Tetragonal Ag3PTe4 from first principles

This crystal was derived from Cu3PTe4 (I-42m; itself made from Li3SbS4 by substitution) by replacing Cu by Ag.

Method
r2SCAN: meta-GGA DFT (VASP), gave the structure
HSEsol: hybrid DFT (VASP), at the r2SCAN geometry
PBEsol: plane-wave DFT (VASP), relaxed for itself
PET-OMat-S: machine-learned potential, relaxed for itself

Computing times, on virtual CPUs of a shared Intel Xeon server
Method | k-points | One run
r2SCAN (VASP) | 9×9×9 | 3.1 min on 16 CPUs
PBEsol (VASP) | 9×9×9 | 3.1 min on 2 CPUs
HSEsol (VASP) | 5×5×5 | 22 min on 16 CPUs
PET-OMat-S | n/a | under 1 s on 1 CPU
One run is the wall time to compute the 8-atom cell from scratch, at fixed geometry with those k-points, plus any analysis of its bands, orbitals and charges, which differs between methods.

Spin-orbit coupling is left out of the properties listed below, though the crystal holds Te. The formation energy's elemental references include orthorhombic P.

Structure
The crystal is tetragonal (I-42m). Its primitive cell in extended XYZ format, in Å:
8
Lattice="3.177 6.0527 -3.177 -3.177 6.0527 3.177 3.177 -6.0527 3.177" pbc="T T T"
P 0 0 0
Ag 0 6.053 0
Ag 3.177 3.026 0
Ag 0 3.026 3.177
Te 1.728 4.601 -1.728
Te -1.728 4.601 1.728
Te 1.449 1.451 1.449
Te 1.728 7.504 1.728

Ag has 4 Te at 2.75 to 2.84 Å.

Properties
Method | Band gap (eV) | Formation energy (eV/atom) | Volume per atom (Å³) | Bulk modulus (GPa)
r2SCAN | 0.13 | 0.002 | 30.55 | n/a
HSEsol | 0.49 | n/a | n/a | n/a
PBEsol | 0.00 | 0.074 | 29.45 | n/a
PET-OMat-S | n/a | 0.001 | 31.31 | 40

The r2SCAN gap is so narrow that the bands may be crossed or inverted.

Stability
At 0 K, PET-OMat-S finds no imaginary vibration in a supercell of 64 atoms.